Relaxed structures: TiTaAlC

The Ti and Ta atoms of TiTaAlC were arranged in different patterns on the sites that they share. All patterns used one cell of 16 atoms with 8 of these sites, and the atoms and the lattice relaxed.

TiTaAlC (P-3m1), P-3m1 order with 0% unlike pairs, relaxed in PBE:
{"group": "P-3m1", "cell": {"a": 3.079, "c": 13.862}, "sites": [["Al", "2d", "1/3", "2/3", 0.2459], ["C", "1a", 0, 0, 0], ["C", "1b", 0, 0, 0.5], ["Ta", "2d", "1/3", "2/3", 0.591], ["Ti", "2d", "1/3", "2/3", 0.9175]]}

TiTaAlC (P-3m1), P-3m1 order with 17% unlike pairs, relaxed in PBE:
{"group": "P-3m1", "cell": {"a": 3.074, "c": 27.765}, "sites": [["Al", "2d", "1/3", "2/3", 0.3772], ["Al", "2d", "1/3", "2/3", 0.8731], ["C", "1a", 0, 0, 0], ["C", "1b", 0, 0, 0.5], ["C", "2c", 0, 0, 0.2495], ["Ta", "2d", "1/3", "2/3", 0.0455], ["Ta", "2d", "1/3", "2/3", 0.7048], ["Ti", "2d", "1/3", "2/3", 0.2081], ["Ti", "2d", "1/3", "2/3", 0.5414]]}

TiTaAlC (P-6m2), relaxed in PBE:
{"group": "P-6m2", "cell": {"a": 3.079, "c": 27.729}, "sites": [["Al", "1e", "2/3", "1/3", 0], ["Al", "1f", "2/3", "1/3", 0.5], ["Al", "2h", "1/3", "2/3", 0.2465], ["C", "2g", 0, 0, 0.1237], ["C", "2g", 0, 0, 0.3734], ["Ta", "2h", "1/3", "2/3", 0.4191], ["Ta", "2i", "2/3", "1/3", 0.3281], ["Ti", "2h", "1/3", "2/3", 0.0827], ["Ti", "2i", "2/3", "1/3", 0.1651]]}
